Relaxed structures: YSc6GaN8

In YSc6GaN8, one N atom in 16 (site 4 of 8) was replaced by P or As. All runs used one cell of 32 atoms, in which the atoms and the lattice relaxed.

YSc6GaN8 (Pmm2), relaxed in HSE06:
{"group": "Pmm2", "cell": {"a": 4.526, "b": 4.536, "c": 9.016}, "sites": [["Ga", "1a", 0, 0, 0.989], ["N", "1a", 0, 0, 0.2544], ["N", "1a", 0, 0, 0.7566], ["N", "1b", 0, 0.5, 0.5032], ["N", "1b", 0, 0.5, 0.9992], ["N", "1c", 0.5, 0, 0.5097], ["N", "1c", 0.5, 0, 0.9899], ["N", "1d", 0.5, 0.5, 0.2476], ["N", "1d", 0.5, 0.5, 0.7514], ["Sc", "1a", 0, 0, 0.5031], ["Sc", "1b", 0, 0.5, 0.2472], ["Sc", "1b", 0, 0.5, 0.753], ["Sc", "1c", 0.5, 0, 0.7514], ["Sc", "1d", 0.5, 0.5, 0.5045], ["Sc", "1d", 0.5, 0.5, 0.9952], ["Y", "1c", 0.5, 0, 0.2448]]}

P substituting for N (site 4 of 8) in YSc6GaN8 (Pmm2), 1 in 16, relaxed in HSE06:
32
Lattice="-4.5917 4.5765 0 4.5917 4.5765 0 0 -4.5765 -9.1765" pbc="T T T"
N -2.296 0 -9.169
N 2.296 0 -9.169
N 0 -2.288 -9.117
Ga 0 0.014 -9.061
Sc -2.295 2.288 -9.133
N 0 2.288 -9.055
Sc 2.295 2.288 -9.133
Ga 0 4.563 -9.061
Sc 0 -2.288 -7.061
N 0 0.016 -6.996
N 0 4.56 -6.996
Sc -2.296 0 -6.914
Sc 2.296 0 -6.914
N -2.271 2.288 -6.93
Sc 0 2.288 -6.945
N 2.271 2.288 -6.93
P 0 -2.288 -4.661
N 0 2.288 -4.678
N -2.296 0 -4.624
N 2.296 0 -4.624
Sc 0 0.115 -4.59
Sc -2.181 2.288 -4.641
Sc 2.181 2.288 -4.641
Sc 0 4.462 -4.59
N 0 0.008 -2.319
Sc -2.296 4.577 -2.255
N 0 4.568 -2.319
Sc 2.296 4.577 -2.255
N -2.283 2.288 -2.223
Y 0 2.288 -2.196
N 2.283 2.288 -2.223
Y 0 6.865 -2.108

P substituting for N (site 4 of 8) in YSc6GaN8 (Pmm2), 1 in 16, relaxed in PBEsol:
32
Lattice="-4.5684 4.5499 0 4.5684 4.5499 0 0 -4.5499 -9.1504" pbc="T T T"
N 0 -2.275 -9.093
N -2.284 0 -9.146
N 2.284 0 -9.146
Sc -2.284 2.275 -9.101
Sc 2.284 2.275 -9.101
Ga 0 0.013 -9.019
N 0 2.275 -9.023
Ga 0 4.536 -9.019
Sc 0 -2.275 -7.032
N 0 0.014 -6.956
N 0 4.536 -6.956
Sc -2.284 0 -6.879
Sc 2.284 0 -6.879
N -2.263 2.275 -6.907
Sc 0 2.275 -6.906
N 2.263 2.275 -6.907
N 0 2.275 -4.664
P 0 -2.275 -4.645
N -2.284 0 -4.616
N 2.284 0 -4.616
Sc 0 0.116 -4.583
Sc -2.17 2.275 -4.621
Sc 2.17 2.275 -4.621
Sc 0 4.434 -4.583
N 0 0.006 -2.357
N 0 4.544 -2.357
Sc -2.284 4.55 -2.263
Sc 2.284 4.55 -2.263
N -2.273 2.275 -2.227
Y 0 2.275 -2.198
N 2.273 2.275 -2.227
Y 0 6.825 -2.1

P substituting for N (site 4 of 8) in YSc6GaN8 (Pmm2), 1 in 16, relaxed in r2SCAN:
32
Lattice="-4.6007 4.5826 0 4.6007 4.5826 0 0 -4.5826 -9.2212" pbc="T T T"
N 0 -2.291 -9.16
N -2.3 0 -9.214
N 2.3 0 -9.214
Sc -2.301 2.291 -9.176
Sc 2.301 2.291 -9.176
Ga 0 0.018 -9.077
N 0 2.291 -9.096
Ga 0 4.565 -9.077
Sc 0 -2.291 -7.092
N 0 0.016 -7.034
N -2.277 2.291 -6.96
Sc 0 2.291 -6.971
N 2.277 2.291 -6.96
N 0 4.566 -7.034
Sc -2.3 0 -6.94
Sc 2.3 0 -6.94
P 0 -2.291 -4.687
N -2.3 0 -4.652
N 2.3 0 -4.652
Sc -2.185 2.291 -4.67
N 0 2.291 -4.705
Sc 2.185 2.291 -4.67
Sc 0 0.115 -4.604
Sc 0 4.468 -4.604
N 0 0.008 -2.371
N 0 4.574 -2.371
Sc -2.3 4.583 -2.27
Sc 2.3 4.583 -2.27
N -2.288 2.291 -2.226
Y 0 2.291 -2.206
N 2.288 2.291 -2.226
Y 0 6.874 -2.119

As substituting for N (site 4 of 8) in YSc6GaN8 (Pmm2), 1 in 16, relaxed in HSE06:
32
Lattice="-4.6039 4.5876 0 4.6039 4.5876 0 0 -4.5876 -9.2119" pbc="T T T"
N 0 -2.294 -9.159
N -2.302 0 -9.204
N 2.302 0 -9.204
Sc -2.301 2.294 -9.169
Sc 2.301 2.294 -9.169
Ga 0 0.017 -9.094
N 0 2.294 -9.087
Ga 0 4.571 -9.094
Sc 0 -2.294 -7.118
N 0 0.018 -7.037
N -2.272 2.294 -6.961
Sc 0 2.294 -6.983
N 2.272 2.294 -6.961
N 0 4.569 -7.037
Sc -2.302 0 -6.944
Sc 2.302 0 -6.944
As 0 -2.294 -4.681
Sc -2.165 2.294 -4.667
N 0 2.294 -4.696
Sc 2.165 2.294 -4.667
N -2.302 0 -4.643
N 2.302 0 -4.643
Sc 0 0.137 -4.597
Sc 0 4.451 -4.597
N 0 0.01 -2.325
Sc -2.302 4.588 -2.257
N 0 4.578 -2.325
Sc 2.302 4.588 -2.257
N -2.287 2.294 -2.215
Y 0 2.294 -2.195
N 2.287 2.294 -2.215
Y 0 6.881 -2.094

As substituting for N (site 4 of 8) in YSc6GaN8 (Pmm2), 1 in 16, relaxed in PBEsol:
32
Lattice="-4.5799 4.5596 0 4.5799 4.5596 0 0 -4.5596 -9.1867" pbc="T T T"
N -2.29 0 -9.18
N 2.29 0 -9.18
N 0 -2.28 -9.136
Sc -2.289 2.28 -9.139
N 0 2.28 -9.055
Sc 2.289 2.28 -9.139
Ga 0 0.018 -9.046
Ga 0 4.542 -9.046
Sc 0 -2.28 -7.091
N 0 0.016 -6.995
N 0 4.544 -6.995
Sc -2.29 0 -6.908
Sc 2.29 0 -6.908
N -2.264 2.28 -6.937
Sc 0 2.28 -6.942
N 2.264 2.28 -6.937
As 0 -2.28 -4.667
N 0 2.28 -4.683
N -2.29 0 -4.635
N 2.29 0 -4.635
Sc 0 0.139 -4.589
Sc -2.153 2.28 -4.648
Sc 2.153 2.28 -4.648
Sc 0 4.421 -4.589
N 0 0.007 -2.374
N 0 4.552 -2.374
Sc -2.29 4.56 -2.267
Sc 2.29 4.56 -2.267
N -2.277 2.28 -2.219
Y 0 2.28 -2.198
N 2.277 2.28 -2.219
Y 0 6.839 -2.086

As substituting for N (site 4 of 8) in YSc6GaN8 (Pmm2), 1 in 16, relaxed in r2SCAN:
32
Lattice="-4.6124 4.5931 0 4.6124 4.5931 0 0 -4.5931 -9.2601" pbc="T T T"
N -2.306 0 -9.252
N 2.306 0 -9.252
N 0 -2.297 -9.205
Sc -2.306 2.297 -9.216
Sc 2.306 2.297 -9.216
Ga 0 0.022 -9.112
N 0 2.297 -9.131
Ga 0 4.571 -9.112
Sc 0 -2.297 -7.151
N 0 0.018 -7.077
N 0 4.575 -7.077
Sc -2.306 0 -6.972
Sc 2.306 0 -6.972
N -2.277 2.297 -6.994
Sc 0 2.297 -7.011
N 2.277 2.297 -6.994
As 0 -2.297 -4.71
N -2.306 0 -4.672
N 2.306 0 -4.672
Sc -2.169 2.297 -4.699
N 0 2.297 -4.726
Sc 2.169 2.297 -4.699
Sc 0 0.137 -4.609
Sc 0 4.456 -4.609
N 0 0.01 -2.382
N 0 4.583 -2.382
Sc -2.306 4.593 -2.273
Sc 2.306 4.593 -2.273
N -2.292 2.297 -2.219
Y 0 2.297 -2.206
N 2.292 2.297 -2.219
Y 0 6.89 -2.107
